Crystal record: NiGeTe2 (P4/nmm)

NiGeTe2 was derived from SnGeO2 (C2/m; itself made from SnO by substitution) by replacing Sn by Ni, then replacing O by Te.

VASP relaxed the cell in r2SCAN+rVV10, with PBE PAW potentials (Ni, Ge_d, Te), a 520 eV cutoff, Gaussian smearing of 0.1 eV. A copy was also relaxed with rev-vdW-DF2 (VASP).

Computing times, on virtual CPUs of a shared Intel Xeon server
Method | k-points | One run
r2SCAN+rVV10 (VASP) | 8×8×4 | not given
rev-vdW-DF2 (VASP) | 8×8×4 | not given
MN12-L (VASP) | 8×8×4 | not given
SCAN (VASP) | 8×8×4 | not given
PBEsol+DMFT (w2dynamics) | 8×8×4 | 10 min on 8 CPUs
One run is the wall time to compute the 8-atom cell from scratch, at fixed geometry with those k-points, plus any analysis of its bands, orbitals and charges, which differs between methods. DMFT's k-points and times are for primitive cells, which can have fewer atoms, and one run covers its bands and all the iterations of its loop.

An atom moved by 0.9 Å as the cell relaxed, so its bonds may not be those that it was built with. The cell's proportions changed by 51% as it relaxed. A machine-learned potential finds that this structure, once disturbed, distorts and gains at least 134 meV per atom. The properties listed below are for a state with no moment on Ni. The density of states is a broadened average over interpolated bands, and can be 20% or more from the value at the Fermi level itself.

Method | Formation energy (eV/atom) | Volume per atom (Å³) | Density of states at E_F (states/eV per atom)
r2SCAN+rVV10 | 0.094 | 25.11 | 0.58
rev-vdW-DF2 | 0.063 | 24.49 | 0.65

It has no band gap in r2SCAN+rVV10, and the states at the Fermi level are mainly Te p and Ni d. The hybrid HSE06 in the program VASP has no result, as it failed a test of convergence. Dynamical mean-field theory (PBEsol+DMFT in w2dynamics; U = 8.9 eV and J = 0.93 eV on Ni d; a static U of 2 eV on Te p) describes the paramagnet at 600 K. Such results depend on U and J, and some true Mott insulators stay metals. The paramagnet is a Fermi liquid. It has a mass enhancement of 1.0 and no large unscreened d moment.

In r2SCAN+rVV10 it is unstable against its elements.

The crystal is tetragonal, P4/nmm (No. 129, origin choice 1), with a = 5.108 Å, c = 7.701 Å. Its sites are Te 4f (0, 0, 0.255); Ge 2c (1/2, 0, 0.100); Ni 2c (0, 1/2, 0.200).